Relaxed structures: In4PAsSb2

In In4PAsSb2, every In atom was replaced by Al or Ga. Each began in the structure of In4PAsSb2, and the atoms and the lattice relaxed within its symmetry.

Al4PAsSb2 (R3m), relaxed in PBEsol (VASP):
{"group": "R3m", "cell": {"a": 4.149, "c": 40.796}, "sites": [["Al", "3a", 0, 0, 0.2427], ["Al", "3a", 0, 0, 0.5016], ["Al", "3a", 0, 0, 0.7559], ["Al", "3a", 0, 0, 0.9992], ["As", "3a", 0, 0, 0.4411], ["P", "3a", 0, 0, 0.1845], ["Sb", "3a", 0, 0, 0.6907], ["Sb", "3a", 0, 0, 0.9343]]}

Ga4PAsSb2 (R3m), relaxed in PBEsol (VASP):
{"group": "R3m", "cell": {"a": 4.132, "c": 40.432}, "sites": [["As", "3a", 0, 0, 0.5591], ["Ga", "3a", 0, 0, 0.0009], ["Ga", "3a", 0, 0, 0.2442], ["Ga", "3a", 0, 0, 0.4981], ["Ga", "3a", 0, 0, 0.7571], ["P", "3a", 0, 0, 0.8151], ["Sb", "3a", 0, 0, 0.0657], ["Sb", "3a", 0, 0, 0.3098]]}

Ga4PAsSb2 (R3m), held on the lattice of In4PAsSb2, relaxed in PBEsol (VASP):
{"group": "R3m", "cell": {"a": 4.424, "c": 43.386}, "sites": [["As", "3a", 0, 0, 0.4413], ["Ga", "3a", 0, 0, 0.2429], ["Ga", "3a", 0, 0, 0.5018], ["Ga", "3a", 0, 0, 0.7559], ["Ga", "3a", 0, 0, 0.9991], ["P", "3a", 0, 0, 0.1861], ["Sb", "3a", 0, 0, 0.6893], ["Sb", "3a", 0, 0, 0.9337]]}
